Computed properties of HgZnSeTe (R3m)

This crystal was modelled from CdZnSeTe (R3m; itself made from CdTe by substitution) by replacing Cd by Hg.

Method
We optimised the atoms and lattice with plane-wave PBE in GPAW, keeping the symmetry. For comparison we relaxed it with the machine-learned potential MACE-MPA-0.

Computing times, on virtual CPUs of a shared Intel Xeon (Granite Rapids) server
Method | k-points | One run
PBE (GPAW) | 7×7×7 | 2.3 min on 2 CPUs
MACE-MPA-0 | n/a | under 1 s on 1 CPU
One run is the wall time to compute the 4-atom cell from scratch, at fixed geometry with those k-points, plus any analysis of its bands, orbitals and charges, which differs between methods.

Structure
The crystal is trigonal (R3m). Its primitive cell in POSCAR format:
HgZnSeTe
1.0
2.199 1.2696 7.1487
-2.199 1.2696 7.1487
0 -2.5392 7.1487
Zn Se Hg Te
1 1 1 1
Direct
0.5036 0.5036 0.5036
0.6188 0.6188 0.6188
0.9975 0.9975 0.9975
0.13 0.13 0.13

Zn has 1 Se at 2.47 and 3 Te at 2.68 Å; Hg has 3 Se at 2.72 and 1 Te at 2.84 Å.

Properties
Property | PBE | MACE-MPA-0
Formation energy (eV/atom) | −0.382 | −0.381
Volume per atom (Å³) | 29.94 | 30.25
Bulk modulus (GPa) | n/a | 41
Highest TO phonon at Γ (cm⁻¹) | n/a | 183

It has no band gap in PBE. The force field Stillinger-Weber disagrees on the highest TO phonon at Γ, giving 291 cm⁻¹.

Stability
At 0 K, local-orbital PBE in the program CP2K finds no imaginary vibration at the zone centre.